Monoclinic LaBi3O8 from first principles

The starting structure is that of LaTaO4 (Cmc2_1), with half of the La replaced by Bi and Ta replaced by Bi in one ordered arrangement.

r2SCAN: meta-GGA DFT (VASP), gave the structure
HSE06@PBE: hybrid DFT (GPAW), at the r2SCAN geometry
PBEsol: plane-wave DFT (VASP), relaxed for itself

Computing times, on virtual CPUs of a shared AMD EPYC server
Method | k-points | One run
r2SCAN (VASP) | 6×6×4 | not given
r2SCAN (GPAW) | 6×6×4 | 18 min on 8 CPUs
PBEsol (VASP) | 6×6×4 | not given
HSE06@PBE (GPAW) | 3×3×2 | 3.4 min on 4 CPUs
One run is the wall time to compute the 12-atom cell from scratch, at fixed geometry with those k-points, plus any analysis of its bands, orbitals and charges, which differs between methods.

A machine-learned potential finds that this structure, once disturbed, distorts and gains at least 12 meV per atom. Spin-orbit coupling is left out of the properties listed below, though the crystal holds Bi.

Monoclinic, Cm (No. 8), with a = 15.434 Å, b = 4.143 Å, c = 5.610 Å, β = 90.5°
O 2a (0.1042, 0, 0.259), 2a (0.8992, 0, 0.741), 2a (0.5393, 0, 0.924), 2a (0.4649, 0, 0.431), 2a (0.3004, 0, 0.557), 2a (0.6991, 0, 0.079), 2a (0.3231, 0, 0.055), 2a (0.6799, 0, 0.564)
La 2a (0.1803, 0, 0.836)
Bi 2a (0.8111, 0, 0.344), 2a (0.4132, 0, 0.787), 2a (0.5853, 0, 0.290)

Property | Method and value
Band gap (eV) | r2SCAN gives 1.02, HSE06@PBE gives 1.69, PBEsol gives 0.79
Formation energy (eV/atom) | r2SCAN gives −1.613, PBEsol gives −1.541
Volume per atom (Å³) | r2SCAN gives 14.95, PBEsol gives 14.86
Harmonic-mean electron mass (m_e) | r2SCAN gives 1.717, PBEsol gives 2.091

In r2SCAN the gap is indirect; the valence edge is mainly O p; the conduction edge is mainly O p and Bi s. mBJ in the program VASP has no result, as it failed a test of convergence.

At 0 K, the machine-learned potential MACE-MPA-0 finds no imaginary vibration in a supercell of 24 atoms.